Crystal record: Cr3W3Ge2 (R32)

Cr3W3Ge2 was derived from Cr3Ge (Pm-3n) by making a 1 + 1 superlattice of Cr and Mo (111) planes, then replacing Mo by V, then replacing V by W.

How was it computed?
r2SCAN: meta-GGA DFT (our DFT code), gave the structure
HSE06: hybrid DFT (our DFT code), relaxed for itself
PBEsol: plane-wave DFT (our DFT code), relaxed for itself
MACE-MPA-0: machine-learned potential, relaxed for itself

Computing times, on virtual CPUs of a shared AMD EPYC server
Method | k-points | One run
r2SCAN (our DFT code) | 9×9×9 | 87 s on 1 CPU
r2SCAN (VASP) | 9×9×9 | not given
PBEsol (our DFT code) | 9×9×9 | 64 s on 1 CPU
MS1 (VASP) | 9×9×9 | not given
r2SCAN+rVV10 (our DFT code) | 9×9×9 | 51 s on 1 CPU
HSE06 (our DFT code) | 7×7×7 | 64 s on 6 CPUs
MACE-MPA-0 | n/a | under 1 s on 1 CPU
PBEsol+DMFT (w2dynamics) | 10×10×10 | not given
One run is the wall time to compute the 8-atom cell from scratch, at fixed geometry with those k-points, plus any analysis of its bands, orbitals and charges, which differs between methods. DMFT's k-points and times are for primitive cells, which can have fewer atoms, and one run covers its bands and all the iterations of its loop.

The properties listed below are for a state with no moment on Cr. HSE06 tends to make a metal's bands too wide and its moments too large, so a GGA is often nearer to measurement. The density of states is a broadened average over interpolated bands, and can be 20% or more from the value at the Fermi level itself.

Where are the atoms?
data_Cr3W3Ge2
_symmetry_space_group_name_H-M 'R32'
_symmetry_Int_Tables_number 155
_cell_length_a 6.758
_cell_length_b 6.758
_cell_length_c 8.246
_cell_angle_alpha 90
_cell_angle_beta 90
_cell_angle_gamma 120
loop_
_atom_site_label
_atom_site_fract_x
_atom_site_fract_y
_atom_site_fract_z
W1 0 0.7537 0
Cr1 0 0.2556 0.5
Ge1 0 0 0.2637

What does the calculation predict?
Property | r2SCAN | HSE06 | PBEsol | MACE-MPA-0
Formation energy (eV/atom) | 0.132 | n/a | −0.028 | 0.039
Volume per atom (Å³) | 13.59 | 13.44 | 13.44 | 13.66
Bulk modulus (GPa) | n/a | n/a | n/a | 262
Density of states at E_F (states/eV per atom) | 0.62 | 0.46 | 0.64 | n/a
Highest phonon at Γ (cm⁻¹) | n/a | 306 | 300 | 212

It has no band gap in r2SCAN, and the states at the Fermi level are mainly Cr d and W d. It has none in HSE06 either. Dynamical mean-field theory (PBEsol+DMFT in w2dynamics; U = 4.5 eV and J = 0.7 eV on Cr d) describes the paramagnet at 600 K. Such results depend on U and J. The paramagnet is a Fermi liquid. It has a mass enhancement of 1.2 and no large unscreened d moment.

What is known of its stability?
At 0 K, PBEsol finds no imaginary vibration at the zone centre. In r2SCAN it is unstable against its elements.